Crystal record: Mn2AlGaB2 (P2/c)

Mn2AlGaB2 was built from MnAlB (C2/m) by making a 2 + 2 superlattice of Al and Ga (010) planes (on the ordered crystal's own axes).

Structure relaxed by r2SCAN in our DFT code. Relaxed separately: PBEsol (our DFT code) and the machine-learned potential PET-OMat-S.

Computing times, on virtual CPUs of a shared AMD EPYC server
Method | k-points | One run
r2SCAN (our DFT code) | 6×6×5 | 90 s on 2 CPUs
r2SCAN (GPAW) | 6×6×5 | not given
PBEsol (our DFT code) | 6×6×5 | 2.1 min on 1 CPU
r2SCAN+rVV10 (our DFT code) | 6×6×5 | 77 s on 2 CPUs
HSE06 (our DFT code) | 6×6×5 | 92 s on 12 CPUs
HSE12s (our DFT code) | 6×6×5 | 1.9 min on 12 CPUs
PET-OMat-S | n/a | under 1 s on 1 CPU
One run is the wall time to compute the 24-atom cell from scratch, at fixed geometry with those k-points, plus any analysis of its bands, orbitals and charges, which differs between methods.

The properties listed below are for a state with no moment on Mn. The formation energy's elemental references include antiferromagnetic fcc Mn. The density of states is a broadened average over interpolated bands, and can be 20% or more from the value at the Fermi level itself.

Formation energy (eV/atom): r2SCAN gives −0.120, PBEsol gives −0.287, PET-OMat-S gives −0.235
Volume per atom (Å³): r2SCAN gives 10.30, PBEsol gives 10.22, PET-OMat-S gives 10.62
Bulk modulus (GPa): PBEsol gives 200, PET-OMat-S gives 143
Density of states within 0.4 eV of E_F (states/eV per atom): r2SCAN gives 0.28, PBEsol gives 0.36

It has no band gap in r2SCAN, and the states at the Fermi level are mainly Mn d. The hybrid HSE06 in our DFT code disagrees on the formation energy, giving 0.338 eV/atom.

At 0 K, PBEsol finds no imaginary vibration at the zone centre.

data_Mn2AlGaB2
_symmetry_space_group_name_H-M 'P2/c'
_symmetry_Int_Tables_number 13
_cell_length_a 5.632
_cell_length_b 5.853
_cell_length_c 7.502
_cell_angle_alpha 90
_cell_angle_beta 91.62
_cell_angle_gamma 90
loop_
_atom_site_label
_atom_site_fract_x
_atom_site_fract_y
_atom_site_fract_z
B1 0.1085 0.6241 0.1745
B2 0.1068 0.1253 0.1741
Ga1 0.3818 0.3733 0.1088
Al1 0.3751 0.1251 0.6073
Mn1 0.1444 0.3751 0.3975
Mn2 0.1459 0.1252 0.8962